Relaxed structures: NiCo2SiGe

Biaxial strain was applied to NiCo2SiGe in the (0001) plane. Positive strain is tensile. Indices refer to the conventional cell of the ordered crystal (P-6m2). The atoms and the rest of the lattice relaxed, so that the only stress is the imposed one.

NiCo2SiGe (P-6m2), -3% biaxial strain in the (0001) plane, relaxed in PBE (VASP):
{"group": "P-6m2", "cell": {"a": 3.676, "c": 5.089}, "sites": [["Co", "2h", "1/3", "2/3", 0.2455], ["Ge", "1e", "2/3", "1/3", 0], ["Ni", "1f", "2/3", "1/3", 0.5], ["Si", "1b", 0, 0, 0.5]]}

NiCo2SiGe (P-6m2), -1.5% biaxial strain in the (0001) plane, relaxed in PBE (VASP):
{"group": "P-6m2", "cell": {"a": 3.733, "c": 5.032}, "sites": [["Co", "2h", "1/3", "2/3", 0.2465], ["Ge", "1e", "2/3", "1/3", 0], ["Ni", "1f", "2/3", "1/3", 0.5], ["Si", "1b", 0, 0, 0.5]]}

NiCo2SiGe (P-6m2), +1.5% biaxial strain in the (0001) plane, relaxed in PBE (VASP):
{"group": "P-6m2", "cell": {"a": 3.846, "c": 4.938}, "sites": [["Co", "2h", "1/3", "2/3", 0.2475], ["Ge", "1e", "2/3", "1/3", 0], ["Ni", "1f", "2/3", "1/3", 0.5], ["Si", "1b", 0, 0, 0.5]]}

NiCo2SiGe (P-6m2), +3% biaxial strain in the (0001) plane, relaxed in PBE (VASP):
{"group": "P-6m2", "cell": {"a": 3.903, "c": 4.899}, "sites": [["Co", "2h", "1/3", "2/3", 0.2478], ["Ge", "1e", "2/3", "1/3", 0], ["Ni", "1f", "2/3", "1/3", 0.5], ["Si", "1b", 0, 0, 0.5]]}

NiCo2SiGe (P-6m2), +3% biaxial strain in the (0001) plane, other dimensions held, relaxed in PBE (VASP):
{"group": "P-6m2", "cell": {"a": 3.903, "c": 4.982}, "sites": [["Co", "2h", "1/3", "2/3", 0.2483], ["Ge", "1e", "2/3", "1/3", 0], ["Ni", "1f", "2/3", "1/3", 0.5], ["Si", "1b", 0, 0, 0.5]]}
